HfTiTa2O8 (I4/mmm)

HfTiTa2O8 was derived from HfZrO4 (P4/mmm; itself made from ZrO2 by substitution) by replacing Zr by Ta, then replacing 50% of the Hf by Ti in an ordered pattern.

Method
We optimised the atoms and lattice with plane-wave PBEsol in VASP, keeping the symmetry. We then ran r2SCAN (VASP) on the result. For comparison we relaxed it with the machine-learned potential MACE-MPA-0.

Computing times, on virtual CPUs of a shared server
Method | k-points | One run
PBEsol (VASP) | 6×6×6 | not given
PBE (GPAW) | 6×6×6 | 6.1 min on 4 CPUs
r2SCAN (VASP) | 6×6×6 | not given
MACE-MPA-0 | n/a | under 1 s on 1 CPU
One run is the wall time to compute the 12-atom cell from scratch, at fixed geometry with those k-points, plus any analysis of its bands, orbitals and charges, which differs between methods.

A machine-learned potential finds that this structure, once disturbed, distorts and gains at least 49 meV per atom. PBEsol often misses the gap of magnetic compounds like this one. The spins were started parallel, and another order may lie lower.

Properties
Method | Formation energy (eV/atom) | Spin moment per atom (μB) | Volume per atom (Å³) | Bulk modulus (GPa)
PBEsol | −2.909 | 0.06 | 10.06 | n/a
MACE-MPA-0 | −2.977 | n/a | 10.38 | 260
r2SCAN | n/a | 0.10 | n/a | n/a

It has no band gap in PBEsol, and the states at the Fermi level are mainly Ta d and Ti d. In GPAW, PBEsol converged to another spin state.

Stability
At 0 K, MACE-MPA-0 finds it unstable, with imaginary vibration at the zone centre (down to 199i cm⁻¹).

Structure
The crystal is tetragonal (I4/mmm). Its primitive cell in POSCAR format:
HfTiTa2O8
1.0
-3.4963 3.4963 0
-3.4963 -3.4963 0
3.4963 0 4.9367
O Ta Ti Hf
8 2 1 1
Direct
0.8787 0.8787 0.2565
0.3779 0.3779 0.2565
0.1213 0.1213 0.7435
0.6221 0.6221 0.7435
0.6221 0.1213 0.7435
0.1213 0.6221 0.7435
0.3779 0.8787 0.2565
0.8787 0.3779 0.2565
0.25 0.75 0.5
0.75 0.25 0.5
0 0 0
0.5 0.5 0